Relaxed structures: CdCl2

Sheets with different numbers of (0001) layers were taken from layered CdCl2, stacked as in the bulk. Each sheet stands free in vacuum, and its atoms and in-plane lattice relaxed.

A sheet of CdCl2 (R-3m), 1 layer, relaxed in PBE+D3(BJ) (GPAW):
3
Lattice="3.8343 0 0 -1.9171 3.3206 0 0 0 15.89" pbc="T T F"
Cl 0 2.214 6.485
Cd 0 0 7.945
Cl 1.917 1.107 9.405

A sheet of CdCl2 (R-3m), 2 layers, relaxed in PBE+D3(BJ) (GPAW):
6
Lattice="3.8381 0 0 -1.919 3.3239 0 0 0 21.7117" pbc="T T F"
Cl 0 2.216 6.45
Cd 0 0 7.908
Cl 1.919 1.108 9.357
Cl 0 0 12.355
Cd 1.919 1.108 13.804
Cl 0 2.216 15.262

A sheet of CdCl2 (R-3m), 3 layers, relaxed in PBE+D3(BJ) (GPAW):
9
Lattice="3.8397 0 0 -1.9198 3.3253 0 0 0 27.5333" pbc="T T F"
Cl 0 2.217 6.426
Cd 0 0 7.883
Cl 1.92 1.108 9.331
Cl 0 0 12.319
Cd 1.92 1.108 13.767
Cl 0 2.217 15.214
Cl 1.92 1.108 18.203
Cd 0 2.217 19.65
Cl 0 0 21.107
